Relaxed structures: Ca3Mg3N4

In Ca3Mg3N4, every Ca atom was replaced by Zn or Sr. Each began in the structure of Ca3Mg3N4, and the atoms and the lattice relaxed within its symmetry.

Sr3Mg3N4 (P2/m), held on the lattice of Ca3Mg3N4, relaxed in PBE:
{"group": "P2/m", "cell": {"a": 5.746, "b": 3.781, "c": 7.48, "beta": 96.03}, "sites": [["Mg", "1a", 0, 0, 0], ["Mg", "2m", 0.3746, 0, 0.7027], ["N", "2m", 0.2905, 0, 0.1589], ["N", "2n", 0.2577, 0.5, 0.6814], ["Sr", "1e", 0.5, 0.5, 0], ["Sr", "2n", 0.1754, 0.5, 0.3445]]}
